Relaxed structures: ZrV2O7

In ZrV2O7, one O atom in 28 (next to 1 V) was replaced by H, As or Br. All runs used one cell of 40 atoms, in which the atoms and the lattice relaxed.

ZrV2O7 (Pa-3), relaxed in HSE06:
{"group": "Pa-3", "cell": {"a": 8.888}, "sites": [["O", "4b", 0, 0, 0.5], ["O", "24d", 0.0637, 0.7064, 0.4102], ["V", "8c", 0.1138, 0.6138, 0.8862], ["Zr", "4a", 0, 0, 0]]}

H substituting for O (next to 1 V) in ZrV2O7 (Pa-3), 1 in 28, spin-polarized, relaxed in HSE06:
40
Lattice="8.9082 0.0102 0.0083 0.0103 8.838 -0.0111 0.0083 -0.0111 8.9043" pbc="T T T"
O 4.387 0.028 0.046
Zr 8.875 0.022 0.035
O 6.341 3.684 0.558
O 7.022 8.096 0.554
O 5.004 6.264 0.798
O 8.362 1.871 0.866
V 7.942 3.482 0.994
V 5.438 7.865 1.025
O 3.731 3.83 1.82
O 0.704 8.178 1.813
O 8.2 4.024 2.565
O 5.235 8.295 2.628
V 3.482 3.434 3.423
V 1.06 7.814 3.422
H 0.571 6.223 3.642
O 3.81 1.813 3.681
O 1.892 3.769 3.83
O 2.643 7.928 3.998
O 4.547 4.398 4.426
Zr 8.911 4.291 4.495
Zr 4.431 8.826 4.474
O 8.779 8.652 4.567
O 7.146 5.229 5.008
O 6.246 0.8 5.058
O 8.424 2.518 5.165
O 5.079 7.004 5.263
V 7.861 0.91 5.489
V 5.538 5.416 5.456
O 0.865 5.037 6.204
O 3.622 0.544 6.327
O 5.32 4.956 7.05
O 8.057 0.58 7.118
V 1.061 5.444 7.826
V 3.403 1.015 7.913
O 3.88 2.611 8.097
O 0.583 7.021 8.074
O 2.655 5.237 8.296
O 1.8 0.828 8.36
O 0.049 4.39 8.794
Zr 4.49 4.426 8.88

H substituting for O (next to 1 V) in ZrV2O7 (Pa-3), 1 in 28, spin-polarized, relaxed in PBEsol:
40
Lattice="8.919 0.013 0.0022 0.0131 8.857 -0.011 0.0022 -0.0109 8.9127" pbc="T T T"
O 4.44 0.019 0.006
Zr 8.892 0.037 0.043
O 6.35 3.68 0.544
O 7.082 8.101 0.604
O 5.029 6.258 0.794
O 8.393 1.862 0.895
V 7.965 3.495 0.991
V 5.462 7.872 1.026
O 3.724 3.839 1.795
O 0.749 8.196 1.867
O 8.216 4.068 2.567
O 5.213 8.312 2.636
V 3.47 3.438 3.412
V 1.012 7.828 3.474
H 0.597 6.214 3.586
O 3.777 1.793 3.668
O 1.869 3.79 3.831
O 2.602 7.941 3.972
O 4.551 4.387 4.422
Zr 4.416 0.001 4.485
Zr 8.91 4.309 4.5
O 8.811 8.666 4.55
O 7.156 5.269 4.986
O 6.225 0.813 5.052
O 8.427 2.534 5.181
O 5.038 7.03 5.243
V 5.531 5.432 5.444
V 7.847 0.927 5.512
O 0.855 5.106 6.182
O 3.58 0.534 6.304
O 8.071 0.581 7.15
O 5.331 4.973 7.055
V 1.065 5.465 7.83
V 3.41 1.01 7.914
O 3.897 2.619 8.081
O 0.594 7.056 8.131
O 2.675 5.245 8.286
O 1.805 0.823 8.411
O 0.055 4.385 8.784
Zr 4.5 4.429 8.877

H substituting for O (next to 1 V) in ZrV2O7 (Pa-3), 1 in 28, spin-polarized, relaxed in r2SCAN:
40
Lattice="8.9272 0.0052 0.0052 0.0053 8.8497 -0.012 0.0052 -0.012 8.9244" pbc="T T T"
O 4.407 0.019 0.038
Zr 8.894 0.024 0.041
O 6.353 3.659 0.544
O 7.051 8.082 0.566
O 5.016 6.248 0.819
O 8.391 1.855 0.92
V 7.966 3.482 0.994
V 5.449 7.862 1.033
O 3.728 3.808 1.795
O 0.719 8.178 1.834
O 8.203 4.066 2.565
O 5.246 8.301 2.647
V 3.483 3.428 3.416
V 1.029 7.823 3.454
H 0.554 6.232 3.632
O 3.776 1.787 3.676
O 1.887 3.789 3.824
O 2.626 7.903 3.996
O 4.575 4.378 4.42
Zr 8.926 4.308 4.498
Zr 4.421 8.832 4.485
O 8.8 8.667 4.569
O 7.174 5.279 5.009
O 6.227 0.815 5.067
O 8.435 2.536 5.172
O 5.056 7.012 5.286
V 7.857 0.919 5.513
V 5.55 5.419 5.46
O 0.888 5.068 6.198
O 3.575 0.514 6.329
O 5.358 4.949 7.067
O 8.07 0.594 7.158
V 1.071 5.456 7.837
V 3.403 1.009 7.928
O 3.898 2.615 8.07
O 0.582 7.044 8.095
O 2.679 5.259 8.307
O 1.796 0.852 8.413
O 0.059 4.375 8.792
Zr 4.504 4.419 8.888

As substituting for O (next to 1 V) in ZrV2O7 (Pa-3), 1 in 28, spin-polarized, relaxed in HSE06:
40
Lattice="8.9241 0.0315 0.0586 0.0314 9.0074 -0.0539 0.0584 -0.0539 8.8697" pbc="T T T"
Zr 4.399 4.545 0.038
O 8.851 4.575 0.049
O 4.446 0.073 0.119
Zr 8.904 0.071 0.068
O 8.191 1.945 0.644
O 7.113 8.203 0.584
O 6.238 3.828 0.657
O 4.984 6.424 0.736
V 7.838 3.518 1.034
V 5.499 7.999 1
O 0.814 0.02 1.884
O 3.637 3.934 1.879
As 1.145 6.07 2.645
O 5.321 8.381 2.617
O 8.138 3.782 2.669
V 1.155 8.27 3.292
V 3.521 3.436 3.484
O 4.091 1.878 3.679
O 2.701 8.43 3.907
O 1.937 3.529 4.016
Zr 4.557 -0.001 4.505
O 4.493 4.535 4.456
O 8.839 8.705 4.546
Zr 8.927 4.286 4.554
O 7.135 5.192 5.017
O 6.353 0.841 5.06
O 5.151 7.131 5.223
O 8.556 2.45 5.273
V 7.95 0.884 5.52
V 5.534 5.512 5.46
O 0.744 5.108 6.237
O 3.812 0.562 6.355
O 5.276 5.06 7.048
O 8.097 0.474 7.124
V 3.506 1.013 7.933
V 1.015 5.496 7.858
O 3.929 2.62 8.15
O 2.613 5.202 8.246
O 0.658 7.108 8.156
O 1.879 0.766 8.253

As substituting for O (next to 1 V) in ZrV2O7 (Pa-3), 1 in 28, spin-polarized, relaxed in PBEsol:
40
Lattice="8.9591 0.0292 0.0629 0.0291 9.0111 -0.0516 0.0628 -0.0517 8.876" pbc="T T T"
Zr 4.405 4.557 0.039
O 4.457 0.078 0.112
Zr 8.933 0.078 0.076
O 8.865 4.564 0.073
O 7.145 8.207 0.573
O 8.207 1.918 0.694
O 6.227 3.815 0.669
O 4.996 6.42 0.748
V 5.518 8.011 0.998
V 7.84 3.514 1.057
O 0.882 8.994 1.819
O 3.63 3.961 1.88
As 1.142 6.008 2.603
O 5.349 8.401 2.626
O 8.139 3.818 2.699
V 1.173 8.209 3.283
V 3.545 3.46 3.497
O 4.08 1.868 3.681
O 2.733 8.369 3.905
O 1.958 3.605 4.053
Zr 4.573 0.012 4.504
O 4.562 4.536 4.452
O 8.88 8.655 4.537
Zr 8.966 4.3 4.568
O 6.385 0.827 5.052
O 7.196 5.23 5.051
O 8.622 2.435 5.216
O 5.175 7.158 5.235
V 8.004 0.862 5.497
V 5.575 5.533 5.476
O 3.817 0.575 6.342
O 0.738 5.115 6.253
O 8.165 0.487 7.125
O 5.296 5.073 7.075
V 3.512 1.023 7.936
V 1.009 5.498 7.888
O 3.937 2.643 8.156
O 0.653 7.121 8.19
O 1.872 0.778 8.26
O 2.625 5.208 8.269

As substituting for O (next to 1 V) in ZrV2O7 (Pa-3), 1 in 28, spin-polarized, relaxed in r2SCAN:
40
Lattice="8.9477 0.0234 0.0613 0.023 9.027 -0.0379 0.0612 -0.0382 8.8831" pbc="T T T"
Zr 4.4 4.554 0.035
O 4.46 0.084 0.136
Zr 8.923 0.061 0.08
O 8.858 4.572 0.055
O 8.178 1.926 0.641
O 7.137 8.185 0.615
O 6.228 3.832 0.692
O 4.968 6.429 0.756
V 7.843 3.512 1.047
V 5.506 8.008 1.025
O 0.816 0.059 1.902
O 3.608 3.945 1.87
As 1.146 6.083 2.633
O 8.156 3.759 2.697
O 5.339 8.383 2.656
V 1.148 8.285 3.316
V 3.535 3.45 3.489
O 4.115 1.879 3.665
O 2.702 8.454 3.939
O 1.947 3.534 4.051
O 4.518 4.563 4.449
Zr 4.577 0.011 4.516
Zr 8.963 4.287 4.561
O 8.846 8.697 4.581
O 7.173 5.22 5.017
O 6.368 0.882 5.055
O 8.614 2.452 5.316
O 5.178 7.169 5.262
V 7.974 0.882 5.538
V 5.564 5.535 5.472
O 0.745 5.15 6.238
O 3.817 0.563 6.364
O 5.315 5.065 7.071
O 8.088 0.456 7.152
V 1.011 5.526 7.873
V 3.512 1.029 7.95
O 3.939 2.649 8.146
O 0.661 7.15 8.182
O 1.869 0.795 8.268
O 2.624 5.233 8.253

Br substituting for O (next to 1 V) in ZrV2O7 (Pa-3), 1 in 28, spin-polarized, relaxed in HSE06:
40
Lattice="8.9059 0.0268 0.0113 0.0268 9.0341 -0.057 0.0115 -0.0567 8.8814" pbc="T T T"
O 4.411 0.016 0.043
Zr 4.436 4.532 0.04
O 8.875 4.533 0.06
O 8.189 1.904 0.538
O 7.11 8.249 0.516
O 6.263 3.805 0.679
O 5.015 6.42 0.724
V 5.499 8.017 0.937
V 7.864 3.454 1.03
O 1.025 0.064 1.728
O 3.633 3.942 1.884
O 5.31 8.444 2.536
O 8.156 3.603 2.685
Br 0.194 6.355 2.781
V 1.275 8.427 3.191
V 3.442 3.448 3.476
O 3.913 1.856 3.681
O 2.788 8.189 3.887
O 1.839 3.646 3.968
Zr 4.587 8.999 4.404
O 0.118 0.125 4.468
O 4.424 4.507 4.47
Zr 8.854 4.24 4.587
O 6.389 0.8 4.877
O 7.048 5.17 5.021
O 5.136 7.136 5.206
V 7.935 0.948 5.484
O 8.368 2.611 5.537
V 5.467 5.507 5.463
O 3.861 0.606 6.296
O 0.727 5.121 6.272
O 8.034 0.301 7.017
O 5.212 5.066 7.06
V 3.474 1.004 7.872
V 0.985 5.463 7.909
O 1.833 0.753 8.089
O 3.897 2.603 8.17
O 0.634 7.07 8.227
O 2.579 5.183 8.312
Zr 0.019 -0.047 8.82

Br substituting for O (next to 1 V) in ZrV2O7 (Pa-3), 1 in 28, spin-polarized, relaxed in PBEsol:
40
Lattice="8.9188 0.0344 0.015 0.0344 9.0515 -0.0481 0.0152 -0.048 8.8848" pbc="T T T"
O 4.465 0.027 0.028
Zr 4.451 4.55 0.02
O 8.896 4.554 0.065
O 8.221 1.903 0.569
O 7.172 8.256 0.596
O 6.268 3.811 0.671
O 5.039 6.424 0.72
V 7.881 3.478 1.038
V 5.528 8.03 0.957
O 1.014 0.07 1.811
O 3.629 3.975 1.856
O 5.293 8.45 2.572
O 8.169 3.651 2.71
Br 0.418 6.264 2.692
V 1.191 8.382 3.247
V 3.456 3.475 3.464
O 3.93 1.863 3.664
O 2.73 8.283 3.882
O 1.845 3.666 3.98
O 0.051 0.007 4.464
Zr 4.549 0.007 4.458
O 4.453 4.535 4.452
Zr 8.87 4.249 4.602
O 6.349 0.862 4.912
O 7.094 5.236 4.983
O 5.117 7.19 5.195
V 5.49 5.551 5.444
V 7.913 0.944 5.521
O 8.436 2.591 5.541
O 3.811 0.607 6.285
O 0.719 5.168 6.256
O 8.02 0.301 7.07
O 5.248 5.094 7.054
V 3.486 1.018 7.888
V 0.997 5.495 7.907
O 1.832 0.764 8.164
O 3.923 2.631 8.158
O 2.609 5.205 8.292
O 0.659 7.117 8.258
Zr 0.026 -0.032 8.847

Br substituting for O (next to 1 V) in ZrV2O7 (Pa-3), 1 in 28, spin-polarized, relaxed in r2SCAN:
40
Lattice="8.9216 0.01 0.0008 0.0098 9.0539 -0.0452 0.0011 -0.0452 8.8915" pbc="T T T"
Zr 4.436 4.531 0.046
O 4.408 9.051 -0.006
O 8.882 4.519 0.067
O 8.18 1.874 0.525
O 7.115 8.24 0.512
O 6.255 3.793 0.711
O 5.007 6.41 0.75
V 5.493 8.021 0.942
V 7.869 3.435 1.041
O 1.067 0.082 1.718
O 3.592 3.952 1.877
O 5.322 8.455 2.552
O 8.167 3.566 2.711
Br 0.147 6.389 2.789
V 1.25 8.451 3.2
V 3.424 3.448 3.481
O 3.897 1.838 3.662
O 2.772 8.185 3.879
O 1.818 3.641 3.995
O 0.153 0.186 4.437
Zr 4.578 9.022 4.407
O 4.412 4.511 4.48
Zr 8.85 4.23 4.606
O 6.396 0.831 4.831
O 7.048 5.185 5.014
O 5.126 7.165 5.226
V 7.946 0.946 5.476
V 5.461 5.521 5.473
O 8.382 2.623 5.608
O 3.861 0.61 6.284
O 0.712 5.174 6.278
O 8.031 0.231 6.996
O 5.226 5.077 7.085
V 3.463 1.011 7.869
V 0.971 5.488 7.931
O 1.799 0.786 8.065
O 3.902 2.616 8.168
O 2.579 5.201 8.319
O 0.63 7.102 8.274
Zr 0.008 -0.033 8.819
